Computed properties of IrCo2NiGe2 (P-4m2)

IrCo2NiGe2 was built from IrPd2NiGe2 (P-4m2; itself made from PdNiGe by substitution) by replacing Pd by Co.

VASP relaxed the cell in PBE, with PBE PAW potentials (Co, Ni, Ge_d, Ir), a 500 eV cutoff, Gaussian smearing of 0.1 eV. A copy was also relaxed with the machine-learned potential SevenNet-l3i5.

Computing times, on virtual CPUs of a shared server
Method | k-points | One run
PBE (VASP) | 10×10×6 | 2.7 min on 2 CPUs
SevenNet-l3i5 | n/a | under 1 s on 1 CPU
One run is the wall time to compute the 6-atom cell from scratch, at fixed geometry with those k-points, plus any analysis of its bands, orbitals and charges, which differs between methods.

A machine-learned potential finds that this structure, once disturbed, distorts and gains at least 24 meV per atom. The density of states is a broadened average over interpolated bands, and can be 20% or more from the value at the Fermi level itself. Bulk IrCo2NiGe2 was computed with parallel spins. At its relaxed geometry under PBE, the lower of two antiparallel starts ends about 60 meV per magnetic atom higher, and no other order was tried.

The crystal is tetragonal (P-4m2). Its primitive cell in extended XYZ format, in Å:
6
Lattice="3.6799 0 0 0 3.6799 0 0 0 6.007" pbc="T T T"
Ni 0 0 0
Ge 1.84 0 1.701
Ge 0 1.84 4.306
Co 1.84 0 4.038
Co 0 1.84 1.969
Ir 1.84 1.84 0

Property | PBE | SevenNet-l3i5
Formation energy (eV/atom) | −0.057 | −0.124
Spin moment per atom (μB) | 0.48 | n/a
Volume per atom (Å³) | 13.56 | 13.21
Bulk modulus (GPa) | n/a | 172
Density of states at E_F (states/eV per atom) | 1.15 | n/a

It has no band gap in PBE, and the states at the Fermi level are mainly Co d.

At 0 K, SevenNet-l3i5 finds a vibration that is very soft or unstable.